Relaxed structures: MgSiO3

Biaxial strain was applied to MgSiO3 in the (001) plane. Positive strain is tensile. The atoms and the rest of the lattice relaxed, so that the only stress is the imposed one.

MgSiO3 (C2/c), relaxed in AM05 (VASP):
{"group": "C2/c", "cell": {"a": 9.431, "b": 8.863, "c": 5.017, "beta": 102.55}, "sites": [["Mg", "4e", 0, 0.096, 0.75], ["Mg", "4e", 0, 0.2712, 0.25], ["O", "8f", 0.1206, 0.2654, 0.6314], ["O", "8f", 0.121, 0.0916, 0.1408], ["O", "8f", 0.1472, 0.4419, 0.0778], ["Si", "8f", 0.202, 0.4094, 0.7848]]}

MgSiO3 (C2/c), relaxed in MS1 (VASP):
{"group": "C2/c", "cell": {"a": 9.438, "b": 8.863, "c": 5.017, "beta": 102.81}, "sites": [["Mg", "4e", 0, 0.0965, 0.75], ["Mg", "4e", 0, 0.2695, 0.25], ["O", "8f", 0.1205, 0.266, 0.6317], ["O", "8f", 0.1214, 0.0917, 0.141], ["O", "8f", 0.1479, 0.4428, 0.0754], ["Si", "8f", 0.2021, 0.4096, 0.7837]]}

MgSiO3 (C2/c), -0.75% biaxial strain in the (001) plane, relaxed in HSE06 (our DFT code):
{"group": "C2/c", "cell": {"a": 9.356, "b": 8.787, "c": 5.011, "beta": 102.54}, "sites": [["Mg", "4e", 0, 0.0961, 0.75], ["Mg", "4e", 0, 0.2703, 0.25], ["O", "8f", 0.1209, 0.2655, 0.6312], ["O", "8f", 0.1215, 0.0915, 0.1406], ["O", "8f", 0.1471, 0.4424, 0.0752], ["Si", "8f", 0.2017, 0.4098, 0.7836]]}

MgSiO3 (C2/c), -0.75% biaxial strain in the (001) plane, relaxed in PBEsol (our DFT code):
{"group": "C2/c", "cell": {"a": 9.328, "b": 8.77, "c": 5.012, "beta": 101.92}, "sites": [["Mg", "4e", 0, 0.095, 0.75], ["Mg", "4e", 0, 0.2732, 0.25], ["O", "8f", 0.1211, 0.0913, 0.1396], ["O", "8f", 0.1212, 0.2644, 0.6308], ["O", "8f", 0.1452, 0.4403, 0.0811], ["Si", "8f", 0.2011, 0.4092, 0.7864]]}

MgSiO3 (C2/c), -0.75% biaxial strain in the (001) plane, relaxed in r2SCAN (our DFT code):
{"group": "C2/c", "cell": {"a": 9.32, "b": 8.752, "c": 5.001, "beta": 102.03}, "sites": [["Mg", "4e", 0, 0.0951, 0.75], ["Mg", "4e", 0, 0.272, 0.25], ["O", "8f", 0.1212, 0.2649, 0.6314], ["O", "8f", 0.1217, 0.0913, 0.1397], ["O", "8f", 0.1457, 0.4409, 0.0801], ["Si", "8f", 0.2011, 0.4095, 0.7861]]}

MgSiO3 (C2/c), -0.75% biaxial strain in the (001) plane, relaxed in AM05 (VASP):
{"group": "C2/c", "cell": {"a": 9.359, "b": 8.796, "c": 5.022, "beta": 102.08}, "sites": [["Mg", "4e", 0, 0.0953, 0.75], ["Mg", "4e", 0, 0.272, 0.25], ["O", "8f", 0.1207, 0.2649, 0.6306], ["O", "8f", 0.1211, 0.0913, 0.1397], ["O", "8f", 0.1459, 0.4408, 0.08], ["Si", "8f", 0.2013, 0.4093, 0.7859]]}

MgSiO3 (C2/c), -0.75% biaxial strain in the (001) plane, relaxed in MS1 (VASP):
{"group": "C2/c", "cell": {"a": 9.369, "b": 8.798, "c": 5.019, "beta": 102.3}, "sites": [["Mg", "4e", 0, 0.0957, 0.75], ["Mg", "4e", 0, 0.2707, 0.25], ["O", "8f", 0.1206, 0.2655, 0.6311], ["O", "8f", 0.1215, 0.0914, 0.14], ["O", "8f", 0.1466, 0.4415, 0.0783], ["Si", "8f", 0.2014, 0.4095, 0.7851]]}

MgSiO3 (C2/c), -1.5% biaxial strain in the (001) plane, relaxed in HSE06 (our DFT code):
{"group": "C2/c", "cell": {"a": 9.285, "b": 8.72, "c": 5.017, "beta": 102.06}, "sites": [["Mg", "4e", 0, 0.0954, 0.75], ["Mg", "4e", 0, 0.2712, 0.25], ["O", "8f", 0.121, 0.265, 0.6304], ["O", "8f", 0.1216, 0.0912, 0.1395], ["O", "8f", 0.1459, 0.4412, 0.0777], ["Si", "8f", 0.201, 0.4097, 0.7848]]}

MgSiO3 (C2/c), -1.5% biaxial strain in the (001) plane, relaxed in PBEsol (our DFT code):
{"group": "C2/c", "cell": {"a": 9.257, "b": 8.703, "c": 5.024, "beta": 101.54}, "sites": [["Mg", "4e", 0, 0.0944, 0.75], ["Mg", "4e", 0, 0.2734, 0.25], ["O", "8f", 0.1211, 0.0911, 0.1383], ["O", "8f", 0.1214, 0.2638, 0.6297], ["O", "8f", 0.1441, 0.4395, 0.0822], ["Si", "8f", 0.2005, 0.4092, 0.787]]}

MgSiO3 (C2/c), -1.5% biaxial strain in the (001) plane, relaxed in r2SCAN (our DFT code):
{"group": "C2/c", "cell": {"a": 9.249, "b": 8.686, "c": 5.011, "beta": 101.63}, "sites": [["Mg", "4e", 0, 0.0945, 0.75], ["Mg", "4e", 0, 0.2724, 0.25], ["O", "8f", 0.1214, 0.2644, 0.6305], ["O", "8f", 0.1217, 0.091, 0.1385], ["O", "8f", 0.1446, 0.4399, 0.0815], ["Si", "8f", 0.2004, 0.4095, 0.7868]]}

MgSiO3 (C2/c), -1.5% biaxial strain in the (001) plane, relaxed in AM05 (VASP):
{"group": "C2/c", "cell": {"a": 9.289, "b": 8.73, "c": 5.031, "beta": 101.67}, "sites": [["Mg", "4e", 0, 0.0947, 0.75], ["Mg", "4e", 0, 0.2725, 0.25], ["O", "8f", 0.1209, 0.2643, 0.6297], ["O", "8f", 0.1211, 0.091, 0.1385], ["O", "8f", 0.1448, 0.4398, 0.0815], ["Si", "8f", 0.2006, 0.4093, 0.7867]]}

MgSiO3 (C2/c), -1.5% biaxial strain in the (001) plane, relaxed in MS1 (VASP):
{"group": "C2/c", "cell": {"a": 9.298, "b": 8.731, "c": 5.026, "beta": 101.85}, "sites": [["Mg", "4e", 0, 0.095, 0.75], ["Mg", "4e", 0, 0.2714, 0.25], ["O", "8f", 0.1207, 0.265, 0.6303], ["O", "8f", 0.1215, 0.0911, 0.1388], ["O", "8f", 0.1454, 0.4404, 0.0803], ["Si", "8f", 0.2007, 0.4095, 0.7862]]}

MgSiO3 (C2/c), -2.25% biaxial strain in the (001) plane, relaxed in HSE06 (our DFT code):
{"group": "C2/c", "cell": {"a": 9.214, "b": 8.654, "c": 5.025, "beta": 101.64}, "sites": [["Mg", "4e", 0, 0.0947, 0.75], ["Mg", "4e", 0, 0.2717, 0.25], ["O", "8f", 0.1212, 0.2644, 0.6296], ["O", "8f", 0.1216, 0.0909, 0.1383], ["O", "8f", 0.1448, 0.4402, 0.0794], ["Si", "8f", 0.2003, 0.4097, 0.7857]]}

MgSiO3 (C2/c), -2.25% biaxial strain in the (001) plane, relaxed in PBEsol (our DFT code):
{"group": "C2/c", "cell": {"a": 9.187, "b": 8.637, "c": 5.037, "beta": 101.17}, "sites": [["Mg", "4e", 0, 0.0939, 0.75], ["Mg", "4e", 0, 0.2735, 0.25], ["O", "8f", 0.121, 0.0908, 0.137], ["O", "8f", 0.1216, 0.2632, 0.6286], ["O", "8f", 0.1431, 0.4386, 0.0831], ["Si", "8f", 0.1998, 0.4092, 0.7874]]}

MgSiO3 (C2/c), -2.25% biaxial strain in the (001) plane, relaxed in r2SCAN (our DFT code):
{"group": "C2/c", "cell": {"a": 9.179, "b": 8.619, "c": 5.022, "beta": 101.26}, "sites": [["Mg", "4e", 0, 0.094, 0.75], ["Mg", "4e", 0, 0.2725, 0.25], ["O", "8f", 0.1216, 0.2638, 0.6295], ["O", "8f", 0.1217, 0.0907, 0.1373], ["O", "8f", 0.1436, 0.4391, 0.0826], ["Si", "8f", 0.1997, 0.4095, 0.7874]]}

MgSiO3 (C2/c), -2.25% biaxial strain in the (001) plane, relaxed in AM05 (VASP):
{"group": "C2/c", "cell": {"a": 9.218, "b": 8.663, "c": 5.043, "beta": 101.28}, "sites": [["Mg", "4e", 0, 0.0941, 0.75], ["Mg", "4e", 0, 0.2727, 0.25], ["O", "8f", 0.121, 0.0908, 0.1371], ["O", "8f", 0.1211, 0.2637, 0.6287], ["O", "8f", 0.1437, 0.4389, 0.0827], ["Si", "8f", 0.1999, 0.4093, 0.7874]]}

MgSiO3 (C2/c), -2.25% biaxial strain in the (001) plane, relaxed in MS1 (VASP):
{"group": "C2/c", "cell": {"a": 9.227, "b": 8.665, "c": 5.036, "beta": 101.44}, "sites": [["Mg", "4e", 0, 0.0944, 0.75], ["Mg", "4e", 0, 0.2718, 0.25], ["O", "8f", 0.1209, 0.2644, 0.6295], ["O", "8f", 0.1215, 0.0908, 0.1376], ["O", "8f", 0.1443, 0.4394, 0.0818], ["Si", "8f", 0.2001, 0.4095, 0.787]]}

MgSiO3 (C2/c), -2.25% biaxial strain in the (001) plane, other dimensions held, relaxed in HSE06 (our DFT code):
{"group": "C2/c", "cell": {"a": 9.215, "b": 8.654, "c": 5.005, "beta": 102.82}, "sites": [["Mg", "4e", 0, 0.0944, 0.75], ["Mg", "4e", 0, 0.2707, 0.25], ["O", "8f", 0.1212, 0.0907, 0.1389], ["O", "8f", 0.1215, 0.263, 0.6306], ["O", "8f", 0.1443, 0.4407, 0.0768], ["Si", "8f", 0.2002, 0.4097, 0.7854]]}

MgSiO3 (C2/c), -2.25% biaxial strain in the (001) plane, other dimensions held, relaxed in PBEsol (our DFT code):
{"group": "C2/c", "cell": {"a": 9.187, "b": 8.637, "c": 4.998, "beta": 102.06}, "sites": [["Mg", "4e", 0, 0.0934, 0.75], ["Mg", "4e", 0, 0.2731, 0.25], ["O", "8f", 0.1208, 0.0907, 0.1377], ["O", "8f", 0.122, 0.2619, 0.6298], ["O", "8f", 0.1426, 0.4387, 0.0828], ["Si", "8f", 0.1998, 0.409, 0.7881]]}

MgSiO3 (C2/c), -2.25% biaxial strain in the (001) plane, other dimensions held, relaxed in r2SCAN (our DFT code):
{"group": "C2/c", "cell": {"a": 9.179, "b": 8.619, "c": 4.989, "beta": 102.19}, "sites": [["Mg", "4e", 0, 0.0936, 0.75], ["Mg", "4e", 0, 0.272, 0.25], ["O", "8f", 0.1214, 0.0906, 0.1379], ["O", "8f", 0.1219, 0.2626, 0.6305], ["O", "8f", 0.1431, 0.4392, 0.0818], ["Si", "8f", 0.1997, 0.4093, 0.7878]]}

MgSiO3 (C2/c), -2.25% biaxial strain in the (001) plane, other dimensions held, relaxed in AM05 (VASP):
{"group": "C2/c", "cell": {"a": 9.218, "b": 8.663, "c": 5.011, "beta": 102.27}, "sites": [["Mg", "4e", 0, 0.0937, 0.75], ["Mg", "4e", 0, 0.2721, 0.25], ["O", "8f", 0.1207, 0.0906, 0.1379], ["O", "8f", 0.1214, 0.2624, 0.6298], ["O", "8f", 0.1432, 0.4391, 0.0817], ["Si", "8f", 0.1999, 0.4091, 0.7877]]}

MgSiO3 (C2/c), -2.25% biaxial strain in the (001) plane, other dimensions held, relaxed in MS1 (VASP):
{"group": "C2/c", "cell": {"a": 9.228, "b": 8.665, "c": 5.013, "beta": 102.57}, "sites": [["Mg", "4e", 0, 0.094, 0.75], ["Mg", "4e", 0, 0.2709, 0.25], ["O", "8f", 0.1212, 0.0906, 0.1382], ["O", "8f", 0.1212, 0.2631, 0.6305], ["O", "8f", 0.1439, 0.4397, 0.0798], ["Si", "8f", 0.2, 0.4094, 0.787]]}
